Relaxed structures: Fe5Si3

In Fe5Si3, one Si atom in 12 (next to 8 Fe and 2 Si) was replaced by Ga, Ge or As. All runs used one cell of 32 atoms, in which the atoms and the lattice relaxed.

Fe5Si3 (I4/mcm), spin-polarized, relaxed in PBEsol:
{"group": "I4/mcm", "cell": {"a": 8.744, "c": 4.549}, "sites": [["Fe", "4b", 0, 0.5, 0.25], ["Fe", "16k", 0.0757, 0.2219, 0.5], ["Si", "4a", 0, 0, 0.25], ["Si", "8h", 0.1658, 0.3342, 0]]}

Fe5Si3 (started in I4/mcm), spin-polarized, relaxed in r2SCAN (doubtful):
{"group": "C2/c", "cell": {"a": 9.978, "b": 8.852, "c": 4.603, "beta": 117.46}, "sites": [["Fe", "4e", 0, 0.5, 0.75], ["Fe", "8f", 0.0776, 0.2205, 0.5776], ["Fe", "8f", 0.2205, 0.0775, 0.2204], ["Si", "4e", 0, 0, 0.25], ["Si", "8f", 0.1639, 0.3361, 0.1639]]}

Ga substituting for Si (next to 8 Fe and 2 Si) in Fe5Si3 (I4/mcm), 1 in 12, spin-polarized, relaxed in PBEsol:
32
Lattice="-4.3854 4.3856 2.282 4.3854 4.3856 2.282 0 -0.0014 -9.1252" pbc="T T T"
Si 0 0.007 -7.992
Fe 0.672 1.991 -6.894
Fe 2.441 3.718 -6.853
Si -1.453 2.928 -6.828
Fe 0 4.387 -5.703
Si 1.462 2.926 -4.568
Fe -2.399 3.718 -4.616
Fe 2.395 5.057 -4.608
Fe 0.666 6.828 -4.575
Fe -0.662 1.986 -4.512
Si -1.455 5.835 -4.547
Ga -4.384 4.385 -3.421
Fe 0.012 4.385 -3.421
Fe 0.666 1.942 -2.268
Si -1.455 2.935 -2.296
Si 1.462 5.843 -2.275
Fe -0.662 6.784 -2.331
Fe 2.395 3.713 -2.235
Fe -2.399 5.051 -2.226
Si -0.001 0 -1.141
Fe 0 4.383 -1.14
Fe -0.676 1.948 -0.016
Si 1.445 2.937 0.005
Fe -2.438 3.712 0.019
Fe 2.441 5.051 0.01
Si -1.453 5.842 -0.014
Fe 0.672 6.778 0.051
Fe -0.012 4.385 1.141
Si 0 8.763 1.15
Fe -2.438 5.059 2.264
Si 1.445 5.834 2.278
Fe -0.676 6.823 2.298

Ga substituting for Si (next to 8 Fe and 2 Si) in Fe5Si3 (I4/mcm), 1 in 12, spin-polarized, relaxed in r2SCAN (doubtful):
32
Lattice="-4.4404 4.4434 2.3098 4.4404 4.4434 2.3098 0 0.0005 -9.2401" pbc="T T T"
Si -0.001 0.009 -8.095
Fe 0.699 2.013 -6.965
Si -1.457 2.99 -6.934
Fe 2.481 3.75 -6.939
Fe -0.002 4.446 -5.777
Fe -2.431 3.745 -4.66
Fe 2.432 5.142 -4.656
Fe -0.697 2.007 -4.584
Si 1.456 2.99 -4.624
Si -1.452 5.901 -4.621
Fe 0.693 6.93 -4.626
Ga -4.439 4.444 -3.465
Fe 0.005 4.444 -3.465
Fe 0.693 1.957 -2.305
Si -1.452 2.986 -2.309
Fe 2.432 3.745 -2.274
Fe -2.431 5.142 -2.271
Si 1.456 5.897 -2.307
Fe -0.697 6.881 -2.347
Fe -0.002 4.441 -1.153
Fe -0.695 1.965 -0.009
Si 1.451 2.991 0.001
Fe -2.48 3.745 0.009
Fe 2.481 5.138 0.008
Si -1.457 5.897 0.004
Fe 0.699 6.875 0.035
Si -4.439 4.443 1.155
Fe -0.005 4.443 1.155
Si -0.001 8.879 1.165
Fe -2.48 5.141 2.301
Si 1.451 5.896 2.308
Fe -0.695 6.922 2.318

Ge substituting for Si (next to 8 Fe and 2 Si) in Fe5Si3 (I4/mcm), 1 in 12, spin-polarized, relaxed in PBEsol:
32
Lattice="-4.3809 4.3807 2.2859 4.3809 4.3807 2.2859 0 -0.0003 -9.1429" pbc="T T T"
Si 0 0.004 -8.025
Fe 0.669 1.972 -6.892
Si -1.452 2.932 -6.851
Fe 2.438 3.715 -6.865
Ge 0.001 0 -5.714
Fe 0 4.381 -5.715
Si 1.454 2.928 -4.574
Fe -2.411 3.716 -4.609
Fe 2.41 5.05 -4.604
Si -1.448 5.832 -4.566
Fe 0.666 6.82 -4.582
Fe -0.665 1.969 -4.536
Fe 0.006 4.38 -3.428
Fe 0.666 1.941 -2.275
Si -1.448 2.929 -2.291
Fe 2.41 3.711 -2.253
Si 1.454 5.833 -2.283
Fe -0.665 6.792 -2.321
Fe -2.411 5.045 -2.248
Si 0 0 -1.143
Fe 0 4.38 -1.142
Fe -0.67 1.945 -0.01
Si 1.446 2.933 0.002
Fe -2.437 3.71 0.012
Fe 2.438 5.045 0.008
Si -1.452 5.829 -0.005
Fe 0.669 6.789 0.036
Fe -0.006 4.381 1.143
Si 0 8.757 1.168
Fe -2.437 5.051 2.274
Si 1.446 5.829 2.284
Fe -0.67 6.816 2.296

Ge substituting for Si (next to 8 Fe and 2 Si) in Fe5Si3 (I4/mcm), 1 in 12, spin-polarized, relaxed in r2SCAN (doubtful):
32
Lattice="-4.4352 4.4379 2.3122 4.4352 4.4379 2.3122 0 -0.0002 -9.2485" pbc="T T T"
Si 0 0.005 -8.117
Fe 0.695 1.989 -6.964
Si -1.454 2.99 -6.942
Fe 2.48 3.747 -6.942
Ge 0 0 -5.78
Fe 0 4.439 -5.781
Fe -2.449 3.744 -4.655
Fe 2.448 5.137 -4.652
Fe -0.697 1.983 -4.594
Si 1.451 2.986 -4.626
Si -1.449 5.893 -4.628
Fe 0.691 6.921 -4.628
Fe 0.002 4.438 -3.468
Fe 0.691 1.954 -2.308
Si -1.449 2.982 -2.308
Fe 2.448 3.739 -2.284
Fe -2.449 5.131 -2.281
Si 1.451 5.89 -2.311
Fe -0.697 6.892 -2.343
Fe 0 4.437 -1.155
Fe -0.69 1.96 -0.007
Si 1.452 2.987 0.002
Fe -2.479 3.742 0.007
Fe 2.48 5.128 0.005
Si -1.454 5.886 0.005
Fe 0.695 6.886 0.028
Si -4.434 4.438 1.156
Fe -0.002 4.438 1.156
Si 0 8.871 1.181
Fe -2.479 5.134 2.306
Si 1.452 5.888 2.311
Fe -0.69 6.916 2.319

As substituting for Si (next to 8 Fe and 2 Si) in Fe5Si3 (I4/mcm), 1 in 12, spin-polarized, relaxed in PBEsol:
32
Lattice="-4.3762 4.3757 2.2898 4.3762 4.3757 2.2898 0 0.0005 -9.1603" pbc="T T T"
Si 0 0.001 -8.056
Fe 0.665 1.953 -6.894
Si -1.452 2.934 -6.874
Fe 2.433 3.712 -6.878
Fe 0 4.374 -5.727
Fe -0.666 1.95 -4.557
Si 1.446 2.93 -4.579
Fe -2.423 3.713 -4.604
Fe 2.425 5.042 -4.603
Si -1.442 5.828 -4.585
Fe 0.666 6.811 -4.589
Si 0 0 -3.394
As -4.375 4.376 -3.435
Fe 0 4.376 -3.435
Fe 0.666 1.941 -2.282
Si -1.442 2.924 -2.286
Fe 2.425 3.71 -2.268
Fe -2.423 5.039 -2.267
Si 1.446 5.822 -2.292
Fe -0.666 6.802 -2.314
Si 0 0 -1.145
Fe 0 4.378 -1.144
Fe -0.665 1.943 -0.007
Si 1.447 2.929 -0.001
Fe -2.436 3.708 0.007
Fe 2.433 5.04 0.007
Si -1.452 5.818 0.004
Fe 0.665 6.799 0.023
Fe -0.001 4.376 1.145
Fe -2.436 5.043 2.283
Si 1.447 5.823 2.29
Fe -0.665 6.809 2.296

As substituting for Si (next to 8 Fe and 2 Si) in Fe5Si3 (I4/mcm), 1 in 12, spin-polarized, relaxed in r2SCAN (doubtful):
32
Lattice="-4.4309 4.4333 2.3163 4.4309 4.4333 2.3163 0 0.0001 -9.2657" pbc="T T T"
Si 0 0.002 -8.147
Fe 0.691 1.977 -6.97
Si -1.454 2.993 -6.965
Fe 2.478 3.746 -6.952
As -0.001 0 -5.791
Fe 0 4.433 -5.793
Fe -2.456 3.741 -4.656
Fe 2.456 5.131 -4.656
Fe -0.698 1.973 -4.608
Si 1.444 2.986 -4.633
Si -1.444 5.891 -4.649
Fe 0.691 6.915 -4.634
Fe -0.005 4.433 -3.475
Fe 0.691 1.952 -2.316
Si -1.444 2.976 -2.301
Fe 2.456 3.735 -2.294
Fe -2.456 5.126 -2.293
Si 1.444 5.88 -2.316
Fe -0.698 6.894 -2.341
Fe 0 4.433 -1.156
Fe -0.684 1.956 -0.002
Si 1.453 2.982 0.001
Fe -2.479 3.741 0.001
Fe 2.478 5.121 0.003
Si -1.454 5.874 0.016
Fe 0.691 6.89 0.021
Si -4.43 4.433 1.158
Fe 0.004 4.433 1.158
Si 0 8.864 1.197
Fe -2.479 5.126 2.315
Si 1.453 5.884 2.315
Fe -0.684 6.911 2.319
